Relaxed structures: Y5Rh2Pd

One point defect at a time was put into Y5Rh2Pd: Pd-on-Rh antisite; Pd vacancy; Rh interstitial. The perfect cell has 32 atoms. Its lattice was held, and the atoms relaxed.

Y5Rh2Pd (Fmmm), relaxed in r2SCAN+rVV10:
{"group": "Fmmm", "cell": {"a": 10.532, "b": 10.532, "c": 13.717}, "sites": [["Pd", "8f", 0.25, 0.25, 0.25], ["Rh", "8g", 0.1345, 0, 0.5], ["Rh", "8h", 0, 0.1344, 0], ["Y", "8e", 0.25, 0.25, 0], ["Y", "16m", 0, 0.1668, 0.3594], ["Y", "16n", 0.1668, 0, 0.1407]]}

A neutral Pd-on-Rh antisite in Y5Rh2Pd (Fmmm), 32-atom cell, relaxed in r2SCAN:
{"group": "Cmm2", "cell": {"a": 10.574, "b": 13.797, "c": 10.574}, "sites": [["Pd", "2b", 0, 0.5, 0.8812], ["Pd", "4c", 0.25, 0.25, 0.502], ["Pd", "4c", 0.25, 0.25, 0.9982], ["Rh", "2a", 0, 0, 0.1144], ["Rh", "2a", 0, 0, 0.3841], ["Rh", "2b", 0, 0.5, 0.6157], ["Rh", "4d", 0.1349, 0, 0.7509], ["Rh", "4d", 0.1349, 0.5, 0.2493], ["Y", "4d", 0.2481, 0, 0.0007], ["Y", "4d", 0.2493, 0, 0.4999], ["Y", "4e", 0, 0.1398, 0.583], ["Y", "4e", 0, 0.1414, 0.9166], ["Y", "4e", 0, 0.3584, 0.0884], ["Y", "4e", 0, 0.3598, 0.4177], ["Y", "8f", 0.1665, 0.1405, 0.2505], ["Y", "8f", 0.1688, 0.3587, 0.7473]]}

A neutral Pd-on-Rh antisite in Y5Rh2Pd (Fmmm), 32-atom cell, relaxed in PBEsol (doubtful: it relaxed to a cell whose proportions differ from the given one's by over 8%):
{"group": "Cmm2", "cell": {"a": 10.487, "b": 13.506, "c": 10.487}, "sites": [["Pd", "2b", 0, 0.5, 0.8817], ["Pd", "4c", 0.25, 0.25, 0.5015], ["Pd", "4c", 0.25, 0.25, 0.9986], ["Rh", "2a", 0, 0, 0.1148], ["Rh", "2a", 0, 0, 0.384], ["Rh", "2b", 0, 0.5, 0.6162], ["Rh", "4d", 0.1347, 0, 0.7509], ["Rh", "4d", 0.1347, 0.5, 0.2494], ["Y", "4d", 0.248, 0, 0.0008], ["Y", "4d", 0.2493, 0, 0.4998], ["Y", "4e", 0, 0.1401, 0.5834], ["Y", "4e", 0, 0.1416, 0.9162], ["Y", "4e", 0, 0.3583, 0.0885], ["Y", "4e", 0, 0.3596, 0.4172], ["Y", "8f", 0.1661, 0.1408, 0.2505], ["Y", "8f", 0.1684, 0.3585, 0.7473]]}

A neutral Pd-on-Rh antisite in Y5Rh2Pd (Fmmm), 32-atom cell, relaxed in r2SCAN+rVV10:
{"group": "Cmm2", "cell": {"a": 10.532, "b": 13.717, "c": 10.532}, "sites": [["Pd", "2b", 0, 0.5, 0.8813], ["Pd", "4c", 0.25, 0.25, 0.5016], ["Pd", "4c", 0.25, 0.25, 0.9984], ["Rh", "2a", 0, 0, 0.1146], ["Rh", "2a", 0, 0, 0.384], ["Rh", "2b", 0, 0.5, 0.6158], ["Rh", "4d", 0.1348, 0.5, 0.2495], ["Rh", "4d", 0.1349, 0, 0.7509], ["Y", "4d", 0.2481, 0, 0.0007], ["Y", "4d", 0.2493, 0, 0.4999], ["Y", "4e", 0, 0.1403, 0.5833], ["Y", "4e", 0, 0.1419, 0.9164], ["Y", "4e", 0, 0.3579, 0.0884], ["Y", "4e", 0, 0.3592, 0.4174], ["Y", "8f", 0.1663, 0.141, 0.2505], ["Y", "8f", 0.1685, 0.3582, 0.7474]]}

A neutral Pd vacancy in Y5Rh2Pd (Fmmm), 32-atom cell, relaxed in r2SCAN:
{"group": "C222", "cell": {"a": 10.574, "b": 13.797, "c": 10.574}, "sites": [["Pd", "2b", 0, 0.5, 0], ["Pd", "2c", 0, 0.5, 0.5], ["Pd", "2d", 0, 0, 0.5], ["Rh", "4k", 0.25, 0.25, 0.1109], ["Rh", "4k", 0.25, 0.25, 0.3861], ["Rh", "8l", 0.1123, 0.2446, 0.7523], ["Y", "4g", 0, 0.2412, 0], ["Y", "4h", 0, 0.2497, 0.5], ["Y", "8l", 0.0819, 0.3873, 0.2478], ["Y", "8l", 0.0905, 0.1086, 0.2586], ["Y", "8l", 0.2378, 0.3887, 0.9135], ["Y", "8l", 0.2479, 0.3898, 0.5854]]}

A neutral Pd vacancy in Y5Rh2Pd (Fmmm), 32-atom cell, relaxed in PBEsol (doubtful: it relaxed to a cell whose proportions differ from the given one's by over 8%):
{"group": "C222", "cell": {"a": 10.487, "b": 13.506, "c": 10.487}, "sites": [["Pd", "2b", 0, 0.5, 0], ["Pd", "2c", 0, 0.5, 0.5], ["Pd", "2d", 0, 0, 0.5], ["Rh", "4k", 0.25, 0.25, 0.112], ["Rh", "4k", 0.25, 0.25, 0.3858], ["Rh", "8l", 0.113, 0.2447, 0.752], ["Y", "4g", 0, 0.2413, 0], ["Y", "4h", 0, 0.2498, 0.5], ["Y", "8l", 0.0819, 0.3878, 0.2479], ["Y", "8l", 0.0906, 0.1082, 0.2585], ["Y", "8l", 0.2379, 0.3891, 0.9135], ["Y", "8l", 0.2477, 0.3902, 0.5855]]}

A neutral Pd vacancy in Y5Rh2Pd (Fmmm), 32-atom cell, relaxed in r2SCAN+rVV10:
{"group": "C222", "cell": {"a": 10.532, "b": 13.717, "c": 10.532}, "sites": [["Pd", "2b", 0, 0.5, 0], ["Pd", "2c", 0, 0.5, 0.5], ["Pd", "2d", 0, 0, 0.5], ["Rh", "4k", 0.25, 0.25, 0.1112], ["Rh", "4k", 0.25, 0.25, 0.3857], ["Rh", "8l", 0.1126, 0.2444, 0.7522], ["Y", "4g", 0, 0.2415, 0], ["Y", "4h", 0, 0.2489, 0.5], ["Y", "8l", 0.0818, 0.3877, 0.2481], ["Y", "8l", 0.0907, 0.1077, 0.258], ["Y", "8l", 0.2382, 0.3894, 0.9134], ["Y", "8l", 0.2474, 0.3903, 0.5854]]}

A neutral Rh interstitial in Y5Rh2Pd (Fmmm), 32-atom cell, relaxed in r2SCAN:
33
Lattice="-3.7386 3.7386 -6.8985 3.7386 -3.7386 -6.8985 -7.4772 -7.4772 0" pbc="T T T"
Y -2.367 -1.225 -11.88
Y -4.773 -6.266 -11.783
Pd -7.374 -7.516 -10.366
Pd -3.736 -3.665 -10.339
Y -4.733 -8.715 -8.951
Y -2.495 1.247 -8.873
Y -6.174 -4.901 -8.781
Y -1.414 -2.62 -8.733
Y -4.854 -1.398 -8.713
Y -2.608 -5.952 -8.565
Y 0.042 -0.157 -7.317
Rh -8.498 -4.761 -7.033
Rh -2.573 -8.52 -6.883
Rh -4.706 -6.604 -6.923
Y -11.069 -3.7 -6.912
Rh -6.518 -2.712 -6.867
Rh 1.159 -2.714 -6.917
Rh -2.724 -1.028 -6.855
Rh -4.678 1.061 -6.912
Rh -0.903 -4.671 -6.77
Y -3.905 -3.748 -6.325
Y -6.548 -5.53 -5.174
Y -4.861 -8.771 -4.993
Y -1.087 -2.404 -4.971
Y -2.479 1.17 -5.042
Y -2.319 -6.269 -4.908
Y -5.073 -1.083 -4.859
Rh -5.741 -3.557 -3.834
Pd 0.023 -0.106 -3.37
Pd -3.137 -3.643 -3.3
Y -4.916 -6.063 -2.098
Y -2.408 -1.131 -1.932
Y -3.665 -3.685 -0.123

A neutral Rh interstitial in Y5Rh2Pd (Fmmm), 32-atom cell, relaxed in PBEsol (doubtful: it relaxed to a cell whose proportions differ from the given one's by over 8%):
33
Lattice="-3.7078 3.7078 -6.7529 3.7078 -3.7078 -6.7529 -7.4156 -7.4156 0" pbc="T T T"
Y -2.346 -1.203 -11.615
Y -4.735 -6.223 -11.538
Pd -7.312 -7.441 -10.159
Pd -3.698 -3.64 -10.125
Y -4.683 -8.634 -8.765
Y -2.484 1.219 -8.691
Y -6.117 -4.868 -8.615
Y -1.401 -2.607 -8.549
Y -4.81 -1.387 -8.534
Y -2.565 -5.906 -8.388
Y 0.036 -0.16 -7.175
Rh -8.431 -4.709 -6.905
Rh -4.665 -6.548 -6.776
Y -10.981 -3.665 -6.774
Rh 1.141 -2.685 -6.78
Rh -4.635 1.052 -6.765
Rh -2.554 -8.438 -6.73
Rh -6.454 -2.701 -6.719
Rh -2.703 -1.02 -6.701
Rh -0.889 -4.637 -6.61
Y -3.874 -3.729 -6.187
Y -6.512 -5.508 -5.068
Y -4.835 -8.698 -4.879
Y -1.08 -2.389 -4.853
Y -2.45 1.177 -4.924
Y -2.32 -6.226 -4.793
Y -5.003 -1.052 -4.756
Rh -5.702 -3.508 -3.807
Pd 0.022 -0.114 -3.282
Pd -3.128 -3.616 -3.21
Y -4.868 -6.002 -2.057
Y -2.4 -1.125 -1.887
Y -3.629 -3.657 -0.097

A neutral Rh interstitial in Y5Rh2Pd (Fmmm), 32-atom cell, relaxed in r2SCAN+rVV10:
33
Lattice="-3.7235 3.7235 -6.8585 3.7235 -3.7235 -6.8585 -7.447 -7.447 0" pbc="T T T"
Y -2.359 -1.219 -11.805
Y -4.759 -6.241 -11.711
Pd -7.341 -7.492 -10.309
Pd -3.721 -3.653 -10.281
Y -4.71 -8.672 -8.91
Y -2.487 1.234 -8.826
Y -6.148 -4.883 -8.736
Y -1.401 -2.603 -8.692
Y -4.83 -1.394 -8.669
Y -2.594 -5.918 -8.516
Y 0.042 -0.156 -7.272
Rh -8.465 -4.739 -6.994
Rh -4.682 -6.582 -6.881
Y -11.028 -3.685 -6.878
Rh 1.156 -2.699 -6.879
Rh -4.663 1.055 -6.88
Rh -2.563 -8.486 -6.846
Rh -6.49 -2.704 -6.821
Rh -2.714 -1.026 -6.811
Rh -0.899 -4.646 -6.726
Y -3.885 -3.734 -6.286
Y -6.522 -5.513 -5.145
Y -4.838 -8.739 -4.95
Y -2.472 1.169 -5.003
Y -2.317 -6.247 -4.873
Y -1.078 -2.395 -4.931
Y -5.046 -1.073 -4.829
Rh -5.729 -3.542 -3.812
Pd -3.131 -3.628 -3.276
Pd 0.025 -0.107 -3.349
Y -4.891 -6.043 -2.094
Y -2.408 -1.12 -1.929
Y -3.651 -3.671 -0.123
